Computed properties of Y2Cu3Zn (Cm)

The starting structure is a calculated one from the Alexandria database (agm005817882).

Method
r2SCAN: meta-GGA DFT, gave the structure
PBEsol: plane-wave DFT, relaxed for itself

Computing times, on virtual CPUs of a shared AMD EPYC server
Method | k-points | One run
r2SCAN | 11×11×8 | 4.1 min on 1 CPU
PBEsol | 11×11×8 | 2.6 min on 1 CPU
r2SCAN+SOC | 11×11×8 | 1.8 min on 6 CPUs
HSE06 | 9×9×7 | 1.7 min on 8 CPUs
One run is the wall time to compute the 6-atom cell from scratch, at fixed geometry with those k-points, plus any analysis of its bands, orbitals and charges, which differs between methods.

The plasma energy is the unscreened one, from the bands' slopes on the Fermi surface, which was sampled on a fine grid of its own, and not on the k-mesh. It is not the plasmon's energy, which is shifted by transitions between bands. Among metals that have been measured, Drude fits to optical data mostly come within 10% of such values for simple and noble metals. They are up to about 40% lower for transition metals and their compounds, and lower still for strongly correlated ones. The mean over directions is a root mean square. The resistivity is only the part that phonons cause in a perfect, ordered crystal, by the Boltzmann equation with harmonic phonons and no thermal expansion. In tests, half of 74 compounds measured 1.1 to 2 times r2SCAN's value, or 1.2 to 2.1 times PBEsol's, in part from their defects. A quarter measured more, carbides often several times as much, and a few about a third less than was computed. The mean over directions is the inverse of the mean conductivity, and is near a polycrystal's value.

Structure
{"space_group": "Cm (No. 8)", "abc_angstrom": [9.702, 4.306, 6.889], "angles": [90, 131.14, 90], "sites": [["Cu", "2a", 0.6231, 0, 0.8151], ["Cu", "2a", 0.6141, 0, 0.4188], ["Cu", "2a", 0.294, 0, 0.9924], ["Zn", "2a", 0.2852, 0, 0.5972], ["Y", "2a", 0.0015, 0, 0.0004], ["Y", "2a", 0.9062, 0, 0.4077]]}

Stability
At 0 K, r2SCAN finds no imaginary vibration in a supercell of 192 atoms.

Properties
Method | Formation energy (eV/atom) | Volume per atom (Å³) | Resistivity from phonons at 300 K (mean over directions), in μΩ cm | Drude plasma energy (mean over directions), in eV
r2SCAN | −0.302 | 18.06 | 40.6 | 3.96
PBEsol | −0.288 | 17.54 | 35.7 | 4.02

It has no band gap in r2SCAN. It has none in HSE06 either.